Relaxed structures: K2PtC2

The amount of B in K2PtC2 was varied, by putting it in place of one C atom in cells of 30, 15 and 10 atoms. In each cell the atoms and the lattice relaxed.

K2PtC2 (P-3m1), relaxed in WC (Quantum ESPRESSO):
{"group": "P-3m1", "cell": {"a": 5.095, "c": 5.188}, "sites": [["C", "2c", 0, 0, 0.1232], ["K", "2d", "1/3", "2/3", 0.7753], ["Pt", "1b", 0, 0, 0.5]]}

K2PtC2 (P-3m1), relaxed in rSCAN (GPAW):
{"group": "P-3m1", "cell": {"a": 5.123, "c": 5.197}, "sites": [["C", "2c", 0, 0, 0.1217], ["K", "2d", "1/3", "2/3", 0.7796], ["Pt", "1b", 0, 0, 0.5]]}

B substituting for C in K2PtC2 (P-3m1), 8.33% B, spin-polarized, relaxed in r2SCAN (VASP):
{"group": "P31m", "cell": {"a": 8.929, "c": 10.471}, "sites": [["B", "1a", 0, 0, 0.5624], ["C", "1a", 0, 0, 0.061], ["C", "1a", 0, 0, 0.4284], ["C", "1a", 0, 0, 0.9396], ["C", "2b", "1/3", "2/3", 0.0615], ["C", "2b", "1/3", "2/3", 0.4404], ["C", "2b", "1/3", "2/3", 0.5614], ["C", "2b", "1/3", "2/3", 0.9404], ["K", "3c", 0, 0.3347, 0.3892], ["K", "3c", 0, 0.3347, 0.8862], ["K", "3c", 0, 0.6604, 0.6119], ["K", "3c", 0, 0.6635, 0.1127], ["Pt", "1a", 0, 0, 0.2464], ["Pt", "1a", 0, 0, 0.7514], ["Pt", "2b", "1/3", "2/3", 0.2509], ["Pt", "2b", "1/3", "2/3", 0.751]]}

B substituting for C in K2PtC2 (P-3m1), 8.33% B, spin-polarized, relaxed in PBEsol (GPAW):
{"group": "P31m", "cell": {"a": 8.827, "c": 10.445}, "sites": [["B", "1a", 0, 0, 0.4389], ["C", "1a", 0, 0, 0.0623], ["C", "1a", 0, 0, 0.5735], ["C", "1a", 0, 0, 0.9401], ["C", "2b", "1/3", "2/3", 0.0596], ["C", "2b", "1/3", "2/3", 0.4377], ["C", "2b", "1/3", "2/3", 0.5596], ["C", "2b", "1/3", "2/3", 0.9376], ["K", "3c", 0, 0.3369, 0.8856], ["K", "3c", 0, 0.339, 0.3865], ["K", "3c", 0, 0.6654, 0.1153], ["K", "3c", 0, 0.6659, 0.6117], ["Pt", "1a", 0, 0, 0.2493], ["Pt", "1a", 0, 0, 0.7552], ["Pt", "2b", "1/3", "2/3", 0.2486], ["Pt", "2b", "1/3", "2/3", 0.7486]]}

B substituting for C in K2PtC2 (P-3m1), 16.7% B, relaxed in r2SCAN (VASP):
15
Lattice="-5.1989 0 -5.2395 2.5995 4.5024 -5.2395 2.5995 -4.5024 -5.2395" pbc="T T T"
C 0 0 -15.135
Pt 0 0 -13.142
B 0 0 -11.145
C 0 0 -9.735
K -0.013 -2.99 -9.294
K -2.583 1.506 -9.294
K 2.596 1.484 -9.294
Pt 0 0 -7.817
K -2.599 -1.474 -6.421
K 2.576 -1.514 -6.421
K 0.023 2.988 -6.421
C 0 0 -5.858
C 0 0 -4.583
Pt 0 0 -2.638
C 0 0 -0.689

B substituting for C in K2PtC2 (P-3m1), 16.7% B, relaxed in PBEsol (GPAW):
15
Lattice="-5.138 0 -5.2307 2.569 4.4497 -5.2307 2.569 -4.4497 -5.2307" pbc="T T T"
C 0 0 -15.103
Pt 0 0 -13.125
B 0 0 -11.125
C 0 0 -9.71
K -0.011 -2.951 -9.269
K -2.55 1.485 -9.269
K 2.561 1.466 -9.269
Pt 0 0 -7.797
K -2.57 -1.465 -6.432
K 2.553 -1.493 -6.432
K 0.016 2.958 -6.432
C 0 0 -5.846
C 0 0 -4.566
Pt 0 0 -2.629
C 0 0 -0.689

B substituting for C in K2PtC2 (P-3m1), 25% B, relaxed in r2SCAN (VASP):
10
Lattice="5.2294 0 0 -2.6147 4.5288 0 0 0 10.5189" pbc="T T T"
C 0 0 0.615
K 2.615 1.51 1.266
Pt 0 0 2.593
K 0 3.019 4.057
B 0 0 4.585
C 0 0 5.997
K 2.615 1.51 6.414
Pt 0 0 7.906
K 0 3.019 9.306
C 0 0 9.855

B substituting for C in K2PtC2 (P-3m1), 25% B, relaxed in PBEsol (GPAW):
10
Lattice="5.1662 0 0 -2.5831 4.4741 0 0 0 10.5084" pbc="T T T"
C 0 0 0.624
K 2.583 1.491 1.279
Pt 0 0 2.588
K 0 2.983 4.032
B 0 0 4.583
C 0 0 6.001
K 2.583 1.491 6.408
Pt 0 0 7.905
K 0 2.983 9.274
C 0 0 9.848

B substituting for C in K2PtC2 (P-3m1), 25% B, relaxed in WC (Quantum ESPRESSO):
10
Lattice="5.1778 0 0 -2.5889 4.4841 0 0 0 10.5101" pbc="T T T"
C 0 0 0.624
K 2.589 1.495 1.286
Pt 0 0 2.59
K 0 2.989 4.037
B 0 0 4.582
C 0 0 5.997
K 2.589 1.495 6.406
Pt 0 0 7.904
K 0 2.989 9.279
C 0 0 9.847

B substituting for C in K2PtC2 (P-3m1), 25% B, relaxed in rSCAN (GPAW):
10
Lattice="5.2159 0 0 -2.608 4.5171 0 0 0 10.5247" pbc="T T T"
C 0 0 0.613
K 2.608 1.506 1.264
Pt 0 0 2.594
K 0 3.011 4.067
B 0 0 4.589
C 0 0 5.999
K 2.608 1.506 6.411
Pt 0 0 7.91
K 0 3.011 9.315
C 0 0 9.863
